Relaxed structures: Sr3CdIrO6

In Sr3CdIrO6, a fraction x of the Cd atoms was replaced by Mg. Every composition used one cell of 22 atoms with 2 of these sites, and the atoms and the lattice relaxed.

Sr3MgIrO6 (R-3c), spin-polarized, relaxed in LDA:
{"group": "R-3c", "cell": {"a": 9.453, "c": 10.957}, "sites": [["Ir", "6b", 0, 0, 0], ["Mg", "6a", 0, 0, 0.25], ["O", "36f", 0.0195, 0.1723, 0.8847], ["Sr", "18e", 0, 0.3645, 0.75]]}
